Hexagonal ReFe9 from first principles

This crystal was modelled from ReRu9 (P-6m2; itself made from Ru by substitution) by replacing Ru by Fe.

We optimised the atoms and lattice with plane-wave LDA in Quantum ESPRESSO, keeping the symmetry. For comparison we relaxed it with the machine-learned potential PET-OMat-S.

Computing times, on virtual CPUs of a shared server
Method | k-points | One run
LDA (Quantum ESPRESSO) | 13×13×2 | 8.6 min on 8 CPUs
PET-OMat-S | n/a | under 1 s on 1 CPU
One run is the wall time to compute the 10-atom cell from scratch, at fixed geometry with those k-points, plus any analysis of its bands, orbitals and charges, which differs between methods.

The density of states is a broadened average over interpolated bands, and can be 20% or more from the value at the Fermi level itself. The properties listed below are for a state with no moment on Fe.

Method | Formation energy (eV/atom) | Volume per atom (Å³) | Bulk modulus (GPa) | Density of states at E_F (states/eV per atom)
LDA | −0.025 | 10.19 | n/a | 1.15
PET-OMat-S | 0.116 | 11.43 | 132 | n/a

It has no band gap in LDA, and the states at the Fermi level are mainly Fe d. LDA in the program VASP has no result, as it failed a test of convergence.

At 0 K, PET-OMat-S finds no imaginary vibration at the zone centre.

The crystal is hexagonal (P-6m2). Its primitive cell in extended XYZ format, in Å:
10
Lattice="-1.2375 2.1433 0 -1.2375 -2.1433 0 0 0 19.2036" pbc="T T T"
Fe 0 0 13.585
Fe -1.237 -0.714 15.455
Fe 0 0 17.331
Fe -1.237 -0.714 0
Fe 0 0 1.872
Fe -1.237 -0.714 3.748
Fe 0 0 5.618
Fe -1.237 -0.714 7.489
Fe -1.237 -0.714 11.715
Re 0 0 9.602